Relaxed structures: MgTe

Films of MgTe with (10-10) faces were cut to different thicknesses. Each has the bulk's composition, and bare surfaces. The in-plane lattice was held at the bulk's, and all atoms relaxed.

MgTe (P63/mmc), relaxed in PBE+D4 (VASP):
{"group": "P6_3/mmc", "cell": {"a": 4.17, "c": 6.792}, "sites": [["Mg", "2a", 0, 0, 0], ["Te", "2c", "1/3", "2/3", 0.25]]}

MgTe (P63/mmc), relaxed in LDA (CP2K):
{"group": "P6_3/mmc", "cell": {"a": 4.18, "c": 6.846}, "sites": [["Mg", "2a", 0, 0, 0], ["Te", "2c", "1/3", "2/3", 0.25]]}

The (10-10) surface of MgTe (P63/mmc), 7.2 Å film, relaxed in r2SCAN (our DFT code):
8
Lattice="4.2082 0 0 0 6.8649 0 0 0 19.0315" pbc="T T F"
Te 0 1.716 6.491
Mg 2.104 0.222 7.833
Mg 2.104 3.211 7.833
Te 0 5.149 8.661
Te 2.104 1.716 10.37
Mg 0 3.654 11.199
Mg 0 6.643 11.199
Te 2.104 5.149 12.54

The (10-10) surface of MgTe (P63/mmc), 7.2 Å film, relaxed in PBEsol (our DFT code):
8
Lattice="4.1794 0 0 0 6.8142 0 0 0 19.0315" pbc="T T F"
Te 0 1.704 6.503
Mg 2.09 0.214 7.844
Mg 2.09 3.194 7.844
Te 0 5.111 8.667
Te 2.09 1.704 10.364
Mg 0 3.621 11.187
Mg 0 6.601 11.187
Te 2.09 5.111 12.529

The (10-10) surface of MgTe (P63/mmc), 7.2 Å film, relaxed in PBE+D4 (VASP):
8
Lattice="4.1699 0 0 0 6.792 0 0 0 19.0315" pbc="T T F"
Te 0 1.698 6.474
Mg 2.085 0.21 7.833
Mg 2.085 3.186 7.833
Te 0 5.094 8.677
Te 2.085 1.698 10.354
Mg 0 3.606 11.199
Mg 0 6.582 11.199
Te 2.085 5.094 12.558

The (10-10) surface of MgTe (P63/mmc), 7.2 Å film, relaxed in LDA (CP2K):
8
Lattice="4.1799 0 0 0 6.8455 0 0 0 19.0315" pbc="T T F"
Te 0 1.711 6.478
Mg 2.09 0.224 7.836
Mg 2.09 3.199 7.836
Te 0 5.134 8.671
Te 2.09 1.711 10.361
Mg 0 3.646 11.196
Mg 0 6.622 11.196
Te 2.09 5.134 12.554

The (10-10) surface of MgTe (P63/mmc), 10.9 Å film, relaxed in r2SCAN (our DFT code):
12
Lattice="4.2082 0 0 0 6.8649 0 0 0 22.6504" pbc="T T F"
Te 0 1.716 6.431
Mg 2.104 0.195 7.763
Mg 2.104 3.237 7.763
Te 0 5.149 8.758
Te 2.104 1.716 10.238
Mg 0 0 11.325
Mg 0 3.432 11.325
Te 2.104 5.149 12.412
Te 0 1.716 13.892
Mg 2.104 3.628 14.888
Mg 2.104 6.67 14.888
Te 0 5.149 16.22

The (10-10) surface of MgTe (P63/mmc), 10.9 Å film, relaxed in PBEsol (our DFT code):
12
Lattice="4.1794 0 0 0 6.8142 0 0 0 22.6504" pbc="T T F"
Te 0 1.704 6.457
Mg 2.09 0.186 7.789
Mg 2.09 3.221 7.789
Te 0 5.111 8.789
Te 2.09 1.704 10.249
Mg 0 0 11.325
Mg 0 3.407 11.325
Te 2.09 5.111 12.402
Te 0 1.704 13.861
Mg 2.09 3.593 14.861
Mg 2.09 6.629 14.861
Te 0 5.111 16.194

The (10-10) surface of MgTe (P63/mmc), 10.9 Å film, relaxed in PBE+D4 (VASP):
12
Lattice="4.1699 0 0 0 6.792 0 0 0 22.6504" pbc="T T F"
Te 0 1.698 6.434
Mg 2.085 0.182 7.782
Mg 2.085 3.214 7.782
Te 0 5.094 8.795
Te 2.085 1.698 10.243
Mg 0 0 11.325
Mg 0 3.396 11.325
Te 2.085 5.094 12.408
Te 0 1.698 13.855
Mg 2.085 3.578 14.868
Mg 2.085 6.61 14.868
Te 0 5.094 16.217

The (10-10) surface of MgTe (P63/mmc), 10.9 Å film, relaxed in LDA (CP2K):
12
Lattice="4.1799 0 0 0 6.8455 0 0 0 22.6504" pbc="T T F"
Te 0 1.711 6.409
Mg 2.09 0.186 7.756
Mg 2.09 3.237 7.756
Te 0 5.134 8.793
Te 2.09 1.711 10.238
Mg 0 0 11.325
Mg 0 3.423 11.325
Te 2.09 5.134 12.412
Te 0 1.711 13.857
Mg 2.09 3.609 14.894
Mg 2.09 6.659 14.894
Te 0 5.134 16.241

The (10-10) surface of MgTe (P63/mmc), 14.5 Å film, relaxed in r2SCAN (our DFT code):
16
Lattice="4.2082 0 0 0 6.8649 0 0 0 26.2693" pbc="T T F"
Te 0 1.716 6.406
Mg 2.104 0.205 7.75
Mg 2.104 3.228 7.75
Te 0 5.149 8.748
Te 2.104 1.716 10.218
Mg 0 3.467 11.293
Mg 0 6.83 11.293
Te 2.104 5.149 12.502
Te 0 1.716 13.767
Mg 2.104 0.035 14.976
Mg 2.104 3.398 14.976
Te 0 5.149 16.051
Te 2.104 1.716 17.522
Mg 0 3.637 18.519
Mg 0 6.66 18.519
Te 2.104 5.149 19.863

The (10-10) surface of MgTe (P63/mmc), 14.5 Å film, relaxed in PBEsol (our DFT code):
16
Lattice="4.1794 0 0 0 6.8142 0 0 0 26.2693" pbc="T T F"
Te 0 1.704 6.446
Mg 2.09 0.196 7.792
Mg 2.09 3.211 7.792
Te 0 5.111 8.79
Te 2.09 1.704 10.247
Mg 0 3.443 11.309
Mg 0 6.778 11.309
Te 2.09 5.111 12.514
Te 0 1.704 13.755
Mg 2.09 0.036 14.96
Mg 2.09 3.371 14.96
Te 0 5.111 16.022
Te 2.09 1.704 17.48
Mg 0 3.603 18.478
Mg 0 6.618 18.478
Te 2.09 5.111 19.823

The (10-10) surface of MgTe (P63/mmc), 14.5 Å film, relaxed in PBE+D4 (VASP):
16
Lattice="4.1699 0 0 0 6.792 0 0 0 26.2693" pbc="T T F"
Te 0 1.698 6.426
Mg 2.085 0.192 7.787
Mg 2.085 3.204 7.787
Te 0 5.094 8.798
Te 2.085 1.698 10.244
Mg 0 3.431 11.312
Mg 0 6.757 11.312
Te 2.085 5.094 12.516
Te 0 1.698 13.753
Mg 2.085 0.035 14.957
Mg 2.085 3.361 14.957
Te 0 5.094 16.025
Te 2.085 1.698 17.471
Mg 0 3.588 18.482
Mg 0 6.6 18.482
Te 2.085 5.094 19.843

The (10-10) surface of MgTe (P63/mmc), 14.5 Å film, relaxed in LDA (CP2K):
16
Lattice="4.1799 0 0 0 6.8455 0 0 0 26.2693" pbc="T T F"
Te 0 1.711 6.415
Mg 2.09 0.192 7.771
Mg 2.09 3.231 7.771
Te 0 5.134 8.798
Te 2.09 1.711 10.242
Mg 0 3.46 11.311
Mg 0 6.808 11.311
Te 2.09 5.134 12.516
Te 0 1.711 13.754
Mg 2.09 0.037 14.958
Mg 2.09 3.386 14.958
Te 0 5.134 16.027
Te 2.09 1.711 17.471
Mg 0 3.614 18.498
Mg 0 6.654 18.498
Te 2.09 5.134 19.854

The (10-10) surface of MgTe (P63/mmc), 18.1 Å film, relaxed in r2SCAN (our DFT code):
20
Lattice="4.2082 0 0 0 6.8649 0 0 0 29.8882" pbc="T T F"
Te 0 1.716 6.389
Mg 2.104 0.204 7.734
Mg 2.104 3.228 7.734
Te 0 5.149 8.741
Te 2.104 1.716 10.198
Mg 0 3.456 11.285
Mg 0 6.841 11.285
Te 2.104 5.149 12.49
Te 0 1.716 13.745
Mg 2.104 0 14.944
Mg 2.104 3.432 14.944
Te 0 5.149 16.143
Te 2.104 1.716 17.398
Mg 0 0.024 18.603
Mg 0 3.409 18.603
Te 2.104 5.149 19.69
Te 0 1.716 21.148
Mg 2.104 3.637 22.154
Mg 2.104 6.661 22.154
Te 0 5.149 23.499

The (10-10) surface of MgTe (P63/mmc), 18.1 Å film, relaxed in PBEsol (our DFT code):
20
Lattice="4.1794 0 0 0 6.8142 0 0 0 29.8882" pbc="T T F"
Te 0 1.704 6.442
Mg 2.09 0.196 7.788
Mg 2.09 3.211 7.788
Te 0 5.111 8.796
Te 2.09 1.704 10.239
Mg 0 3.432 11.314
Mg 0 6.79 11.314
Te 2.09 5.111 12.513
Te 0 1.704 13.752
Mg 2.09 0 14.944
Mg 2.09 3.407 14.944
Te 0 5.111 16.137
Te 2.09 1.704 17.376
Mg 0 0.025 18.574
Mg 0 3.383 18.574
Te 2.09 5.111 19.649
Te 0 1.704 21.092
Mg 2.09 3.603 22.1
Mg 2.09 6.619 22.1
Te 0 5.111 23.446

The (10-10) surface of MgTe (P63/mmc), 18.1 Å film, relaxed in PBE+D4 (VASP):
20
Lattice="4.1699 0 0 0 6.792 0 0 0 29.8882" pbc="T T F"
Te 0 1.698 6.425
Mg 2.085 0.192 7.787
Mg 2.085 3.204 7.787
Te 0 5.094 8.807
Te 2.085 1.698 10.24
Mg 0 3.42 11.32
Mg 0 6.768 11.32
Te 2.085 5.094 12.518
Te 0 1.698 13.753
Mg 2.085 0 14.944
Mg 2.085 3.396 14.944
Te 0 5.094 16.135
Te 2.085 1.698 17.37
Mg 0 0.024 18.568
Mg 0 3.372 18.568
Te 2.085 5.094 19.648
Te 0 1.698 21.081
Mg 2.085 3.588 22.101
Mg 2.085 6.6 22.101
Te 0 5.094 23.463
